Tetragonal TaVCN from first principles

TaVCN was modelled from TaNbCN (P4/mmm; itself made from NbN by substitution) by replacing Nb by V.

How was it computed?
Structure relaxed by PBEsol in the program Quantum ESPRESSO. Relaxed separately: the machine-learned potential PET-OMat-S.

Computing times, on virtual CPUs of a shared server
Method | k-points | One run
PBEsol (Quantum ESPRESSO) | 11×11×8 | 93 s on 2 CPUs
PET-OMat-S | n/a | under 1 s on 1 CPU
One run is the wall time to compute the 4-atom cell from scratch, at fixed geometry with those k-points, plus any analysis of its bands, orbitals and charges, which differs between methods.

A machine-learned potential finds that this structure, once disturbed, distorts and gains at least 12 meV per atom. The density of states is a broadened average over interpolated bands, and can be 20% or more from the value at the Fermi level itself. The formation energy's elemental references include diamond-cubic C. The Fermi velocity is from interpolated bands, which at times puts it 10 to 20% too low. The spins were started parallel, and another order may lie lower.

Where are the atoms?
Tetragonal, P4/mmm (No. 123), with a = 3.051 Å, c = 4.232 Å
C 1a (0, 0, 0)
N 1d (1/2, 1/2, 1/2)
V 1b (0, 0, 1/2)
Ta 1c (1/2, 1/2, 0)

What is known of its stability?
At 0 K, PET-OMat-S finds it unstable, with imaginary vibration in a supercell of 32 atoms (down to 158i cm⁻¹).

What does the calculation predict?
Property | Method and value
Formation energy (eV/atom) | PBEsol gives −0.869, PET-OMat-S gives −0.783
Spin moment per atom (μB) | PBEsol gives 0.10
Volume per atom (Å³) | PBEsol gives 9.85, PET-OMat-S gives 10.17
Bulk modulus (GPa) | PET-OMat-S gives 283
Density of states at E_F (states/eV per atom) | PBEsol gives 0.66
Mean Fermi velocity (10⁵ m/s) | PBEsol gives 4.8

It has no band gap in PBEsol, and the states at the Fermi level are mainly V d.